Crystal record: TmEu2Zn4Ge4 (Immm)

The starting structure is that of Tm3Cu4Ge4 (C2/m), with the Tm on one of its sites replaced by Eu, and Cu replaced by Zn.

VASP relaxed the atoms and the lattice in PBE+U, with PBE PAW potentials (Zn, Ge_d, Eu, Tm_3), a 520 eV cutoff, Gaussian smearing of 0.1 eV, U = 6 eV on Eu f and 6×6×6 k-points along the computed cell's own vectors. The spins are collinear and spin–orbit coupling is left out, so no moment has an orbital part. An atom's moment is the part within a sphere round it, so the atoms' moments needn't add up to the cell's. In a test, a search of spin orders like the one below ended with antiparallel spins for three in four known antiferromagnets, and with parallel ones for seven in eight ferromagnets.

Computing times, on virtual CPUs of a shared Intel Xeon server
Method | k-points | Work | Runs | Total CPU time
PBE+U (VASP) | 6×6×6 | 1 cell of 11 atoms, relaxed | 7 | 80 h
A total includes any relaxation, mostly from another method's geometry, and further runs for band edges, spin states, other properties or references, whose cells and meshes can differ.

The 4f electrons of Tm are frozen in the core, as in Tm³⁺, so no computed moment includes theirs. By Hund's rules the free ion has 7 μB, from spin and orbit together, and a crystal's field can lower that. The PBE+U formation energy is against the pure elements, each relaxed by the same method, and has no fitted corrections. In a test on known compounds, such values lay typically 0.05 eV per atom from measured enthalpies, and over 0.18 in one case of ten. It doesn't show whether the crystal is stable against other compounds.

The crystal is orthorhombic (Immm). Its 11-atom cell in extended XYZ format, in Å:
11
Lattice="-4.5491 0 0 0 6.8133 0 2.2746 -3.4066 -7.2789" pbc="T T T"
Zn -2.275 4.701 -2.423
Zn -2.275 2.113 -2.423
Zn 0 1.294 -4.855
Zn 0 -1.294 -4.855
Ge -2.275 0 -4.18
Ge 0 3.407 -3.099
Ge -2.275 5.441 0
Ge -2.275 1.373 0
Eu 0 0 -1.847
Eu -2.275 3.407 -5.432
Tm 0 3.407 0

Spin moments in μB, without the 4f electrons of Tm, in the same order of atoms:
PBE+U: 0.00 0.00 0.00 0.00 −0.02 −0.02 −0.02 −0.02 6.72 6.72 0.00

Net spin moment of the 11-atom cell, without the 4f electrons of Tm: PBE+U gives 14.11 μB
Formation energy: PBE+U gives −0.453 eV/atom
Volume: PBE+U gives 20.51 Å³ per atom

In PBE+U the state given has parallel spins, and no gap or one of under 0.1 eV. Its spins started with sizes of 7 μB on Eu. The crystal was first relaxed from a start with parallel spins, and two other patterns of signs were then tried at that geometry. The first state is the one given. The nearest other had antiparallel spins that cancel, and lay 1 meV per atom of Eu above it. So small a difference leaves the true order open. The relaxation kept the symmetry of the atoms and their starting spins. Any distortions of under 0.02 Å were then averaged out.